Relaxed structures: NbMoSe4

In a sheet of NbMoSe4, every Se atom was replaced by S or Te. Each began in the structure of NbMoSe4, and the atoms and the in-plane lattice relaxed within its symmetry.

A sheet of NbMoS4, held on the lattice of NbMoSe4, relaxed in PBEsol (GPAW):
6
Lattice="3.3509 0 0 0 5.8049 0 0 0 16.3885" pbc="T T F"
S 0 2.449 6.705
S 1.675 5.286 6.676
Nb 0 0.455 8.194
Mo 1.675 3.398 8.194
S 0 2.449 9.684
S 1.675 5.286 9.712
